Relaxed structures: Co5NiGe4

In Co5NiGe4, every Co atom was replaced by V, Pd or Ir. Each began in the structure of Co5NiGe4, and the atoms and the lattice relaxed within its symmetry.

Co5NiGe4 (Pm), spin-polarized, relaxed in HSE06 (doubtful):
{"group": "Pm", "cell": {"a": 4.92, "b": 4.007, "c": 6.93, "beta": 90.83}, "sites": [["Co", "1a", 0.2512, 0, 0.6643], ["Co", "1a", 0.5346, 0, 0.0041], ["Co", "1a", 0.765, 0, 0.6715], ["Co", "1b", 0.5107, 0.5, 0.5067], ["Co", "1b", 0.7432, 0.5, 0.1638], ["Ge", "1a", 0.0282, 0, 0.0022], ["Ge", "1a", 0.4556, 0, 0.3303], ["Ge", "1b", 0.4705, 0.5, 0.841], ["Ge", "1b", 0.9978, 0.5, 0.4855], ["Ni", "1b", 0.2432, 0.5, 0.1639]]}

V5NiGe4 (Pm), relaxed in HSE06:
{"group": "Pm", "cell": {"a": 5.0, "b": 4.161, "c": 7.192, "beta": 91.72}, "sites": [["Ge", "1a", 0.0303, 0, 0.9966], ["Ge", "1a", 0.5143, 0, 0.6686], ["Ge", "1b", 0.4792, 0.5, 0.1588], ["Ge", "1b", 0.9929, 0.5, 0.5085], ["Ni", "1b", 0.2144, 0.5, 0.837], ["V", "1a", 0.2806, 0, 0.3464], ["V", "1a", 0.5383, 0, 0.9995], ["V", "1a", 0.7373, 0, 0.3137], ["V", "1b", 0.488, 0.5, 0.5], ["V", "1b", 0.7246, 0.5, 0.8376]]}

Pd5NiGe4 (Pm), relaxed in HSE06:
{"group": "Pm", "cell": {"a": 6.592, "b": 3.173, "c": 7.341, "beta": 91.02}, "sites": [["Ge", "1a", 0.0564, 0, 0.0985], ["Ge", "1a", 0.5036, 0, 0.2571], ["Ge", "1b", 0.4821, 0.5, 0.7731], ["Ge", "1b", 0.9587, 0.5, 0.5927], ["Ni", "1b", 0.3289, 0.5, 0.0649], ["Pd", "1a", 0.1653, 0, 0.7793], ["Pd", "1a", 0.6684, 0, 0.5657], ["Pd", "1a", 0.6894, 0, 0.9687], ["Pd", "1b", 0.3049, 0.5, 0.461], ["Pd", "1b", 0.8424, 0.5, 0.2723]]}

Ir5NiGe4 (Pm), relaxed in HSE06:
{"group": "Pm", "cell": {"a": 5.272, "b": 3.969, "c": 7.403, "beta": 92.47}, "sites": [["Ge", "1a", 0.0162, 0, 0.9758], ["Ge", "1a", 0.5255, 0, 0.6791], ["Ge", "1b", 0.4631, 0.5, 0.1805], ["Ge", "1b", 0.9795, 0.5, 0.5043], ["Ir", "1a", 0.2149, 0, 0.2855], ["Ir", "1a", 0.5473, 0, 0.0082], ["Ir", "1a", 0.7436, 0, 0.3679], ["Ir", "1b", 0.4347, 0.5, 0.5105], ["Ir", "1b", 0.7919, 0.5, 0.8077], ["Ni", "1b", 0.2834, 0.5, 0.8472]]}

Ir5NiGe4 (Pm), held on the lattice of Co5NiGe4, relaxed in PBEsol:
{"group": "Pm", "cell": {"a": 4.817, "b": 3.868, "c": 6.691, "beta": 90.05}, "sites": [["Ge", "1a", 0.0102, 0, 0.8475], ["Ge", "1a", 0.5849, 0, 0.6708], ["Ge", "1b", 0.0278, 0.5, 0.5428], ["Ge", "1b", 0.2403, 0.5, 0.1585], ["Ir", "1a", 0.2517, 0, 0.3848], ["Ir", "1a", 0.4455, 0, 0.0012], ["Ir", "1a", 0.7822, 0, 0.2782], ["Ir", "1b", 0.5682, 0.5, 0.4693], ["Ir", "1b", 0.7992, 0.5, 0.0088], ["Ni", "1b", 0.2901, 0.5, 0.8048]]}
